Relaxed structures: Li3CaMnN3

In Li3CaMnN3, one Ca atom in 4 was replaced by Cu or Sb. All runs used one cell of 32 atoms, in which the atoms and the lattice relaxed.

Li3CaMnN3 (R-3), spin-polarized, relaxed in PBE (VASP):
{"group": "R-3", "cell": {"a": 5.719, "c": 18.511}, "sites": [["Ca", "6c", 0, 0, 0.3377], ["Li", "18f", 0.0236, 0.3912, 0.8711], ["Mn", "6c", 0, 0, 0.0622], ["N", "18f", 0.0061, 0.3018, 0.0867]]}

Cu substituting for Ca in Li3CaMnN3 (R-3), 1 in 4, spin-polarized, relaxed in PBE (VASP):
{"group": "R3", "cell": {"a": 5.701, "c": 37.298}, "sites": [["Ca", "3a", 0, 0, 0.1674], ["Ca", "3a", 0, 0, 0.3298], ["Ca", "3a", 0, 0, 0.8313], ["Cu", "3a", 0, 0, 0.6955], ["Li", "9b", 0.0174, 0.393, 0.5632], ["Li", "9b", 0.0182, 0.2903, 0.3979], ["Li", "9b", 0.0565, 0.7086, 0.7687], ["Li", "9b", 0.0731, 0.6966, 0.2701], ["Mn", "3a", 0, 0, 0.0298], ["Mn", "3a", 0, 0, 0.4683], ["Mn", "3a", 0, 0, 0.53], ["Mn", "3a", 0, 0, 0.9659], ["N", "9b", 0.0039, 0.3008, 0.456], ["N", "9b", 0.031, 0.3014, 0.9528], ["N", "9b", 0.0369, 0.6711, 0.2087], ["N", "9b", 0.0409, 0.6807, 0.7099]]}

Sb substituting for Ca in Li3CaMnN3 (R-3), 1 in 4, spin-polarized, relaxed in PBE (VASP):
{"group": "R3", "cell": {"a": 5.754, "c": 37.176}, "sites": [["Ca", "3a", 0, 0, 0.1682], ["Ca", "3a", 0, 0, 0.3272], ["Ca", "3a", 0, 0, 0.8325], ["Li", "9b", 0.0107, 0.2854, 0.399], ["Li", "9b", 0.0174, 0.3936, 0.5641], ["Li", "9b", 0.0539, 0.7129, 0.7696], ["Li", "9b", 0.0698, 0.6934, 0.2699], ["Mn", "3a", 0, 0, 0.0286], ["Mn", "3a", 0, 0, 0.4686], ["Mn", "3a", 0, 0, 0.5307], ["Mn", "3a", 0, 0, 0.9677], ["N", "9b", 0.0017, 0.2981, 0.4563], ["N", "9b", 0.0271, 0.3964, 0.6203], ["N", "9b", 0.0359, 0.694, 0.7106], ["N", "9b", 0.0372, 0.6699, 0.2089], ["Sb", "3a", 0, 0, 0.6802]]}
